Relaxed structures: SnC

Films of SnC with (11-20) faces were cut to different thicknesses. Hydrogen caps every broken bond. The in-plane lattice was held at the bulk's, and all atoms relaxed.

SnC (P63mc), relaxed in LDA (VASP):
{"group": "P6_3mc", "cell": {"a": 3.529, "c": 5.781}, "sites": [["C", "2b", "1/3", "2/3", 0.8752], ["Sn", "2b", "1/3", "2/3", 0.4998]]}

SnC (P63mc), relaxed in PBEsol (SIESTA):
{"group": "P6_3mc", "cell": {"a": 3.58, "c": 5.87}, "sites": [["C", "2b", "1/3", "2/3", 0.8751], ["Sn", "2b", "1/3", "2/3", 0.4999]]}

The (11-20) surface of SnC (P63mc), 3.5 Å film, hydrogen-capped, relaxed in LDA (VASP):
16
Lattice="5.7812 0 0 0 6.1131 0 0 0 17.622" pbc="T T F"
H 3.435 1.851 6.505
H 0.545 4.262 6.505
H 0.369 1.517 7.092
H 3.26 4.596 7.092
Sn 2.889 1.024 7.921
Sn 5.779 5.089 7.921
C 0.744 0.983 7.986
C 3.634 5.13 7.986
C 3.634 2.073 9.636
C 0.744 4.04 9.636
Sn 5.779 2.033 9.701
Sn 2.889 4.08 9.701
H 3.26 1.539 10.53
H 0.369 4.574 10.53
H 0.545 1.205 11.117
H 3.435 4.908 11.117

The (11-20) surface of SnC (P63mc), 3.5 Å film, hydrogen-capped, relaxed in PBEsol (SIESTA):
16
Lattice="5.8699 0 0 0 6.2016 0 0 0 17.622" pbc="T T F"
H 3.462 1.842 6.459
H 0.527 4.359 6.459
H 0.388 1.534 7.075
H 3.323 4.668 7.075
Sn 2.935 1.033 7.913
Sn 0 5.168 7.913
C 0.766 0.991 7.991
C 3.701 5.211 7.991
C 3.701 2.11 9.631
C 0.766 4.092 9.631
Sn 0 2.067 9.709
Sn 2.935 4.134 9.709
H 3.323 1.567 10.547
H 0.388 4.634 10.547
H 0.527 1.258 11.163
H 3.462 4.943 11.163

The (11-20) surface of SnC (P63mc), 5.3 Å film, hydrogen-capped, relaxed in LDA (VASP):
20
Lattice="5.7812 0 0 0 6.1131 0 0 0 19.3865" pbc="T T F"
H 3.447 1.875 6.531
H 0.556 4.238 6.531
H 0.372 1.507 7.07
H 3.263 4.606 7.07
Sn 2.887 1.027 7.933
Sn 5.778 5.086 7.933
C 0.738 0.987 7.976
C 3.628 5.126 7.976
C 3.608 2.036 9.693
Sn 5.773 2.046 9.693
C 0.717 4.077 9.693
Sn 2.883 4.067 9.693
C 0.738 0.987 11.411
C 3.628 5.126 11.411
Sn 2.887 1.027 11.454
Sn 5.778 5.086 11.454
H 0.372 1.507 12.316
H 3.263 4.606 12.316
H 3.447 1.875 12.855
H 0.556 4.238 12.855

The (11-20) surface of SnC (P63mc), 5.3 Å film, hydrogen-capped, relaxed in PBEsol (SIESTA):
20
Lattice="5.8699 0 0 0 6.2016 0 0 0 19.3865" pbc="T T F"
H 3.477 1.874 6.482
H 0.542 4.327 6.482
H 0.388 1.526 7.034
H 3.323 4.676 7.034
Sn 2.931 1.036 7.913
Sn 5.866 5.166 7.913
C 0.755 0.998 7.962
C 3.69 5.204 7.962
C 3.67 2.068 9.693
Sn 5.868 2.073 9.693
C 0.735 4.133 9.693
Sn 2.934 4.129 9.693
C 0.755 0.998 11.425
C 3.69 5.204 11.425
Sn 2.931 1.036 11.473
Sn 5.866 5.166 11.473
H 0.388 1.526 12.353
H 3.323 4.676 12.353
H 3.477 1.874 12.904
H 0.542 4.327 12.904

The (11-20) surface of SnC (P63mc), 7.1 Å film, hydrogen-capped, relaxed in LDA (VASP):
24
Lattice="5.7812 0 0 0 6.1131 0 0 0 21.151" pbc="T T F"
H 3.445 1.874 6.524
H 0.555 4.239 6.524
H 0.37 1.512 7.076
H 3.261 4.601 7.076
Sn 2.89 1.029 7.929
Sn 5.78 5.084 7.929
C 0.741 0.985 7.976
C 3.632 5.128 7.976
C 3.608 2.036 9.692
Sn 5.777 2.041 9.698
C 0.717 4.077 9.692
Sn 2.886 4.072 9.698
C 0.717 1.021 11.459
Sn 2.886 1.015 11.453
C 3.608 5.092 11.459
Sn 5.777 5.098 11.453
Sn 5.78 2.028 13.222
C 3.632 2.072 13.175
C 0.741 4.041 13.175
Sn 2.89 4.085 13.222
H 3.261 1.544 14.075
H 0.37 4.569 14.075
H 0.555 1.183 14.627
H 3.445 4.93 14.627

The (11-20) surface of SnC (P63mc), 7.1 Å film, hydrogen-capped, relaxed in PBEsol (SIESTA):
24
Lattice="5.8699 0 0 0 6.2016 0 0 0 21.151" pbc="T T F"
H 3.473 1.869 6.46
H 0.538 4.333 6.46
H 0.385 1.533 7.031
H 3.319 4.669 7.031
Sn 2.932 1.036 7.898
Sn 5.867 5.165 7.898
C 0.758 0.996 7.951
C 3.693 5.206 7.951
Sn 0.002 2.069 9.686
C 3.67 2.067 9.678
C 0.735 4.135 9.678
Sn 2.937 4.133 9.686
C 0.735 1.034 11.473
Sn 2.937 1.032 11.465
Sn 0.002 5.17 11.465
C 3.67 5.168 11.473
C 3.693 2.105 13.2
C 0.758 4.096 13.2
Sn 5.867 2.064 13.254
Sn 2.932 4.137 13.254
H 3.319 1.568 14.12
H 0.385 4.633 14.12
H 0.538 1.232 14.691
H 3.473 4.97 14.691
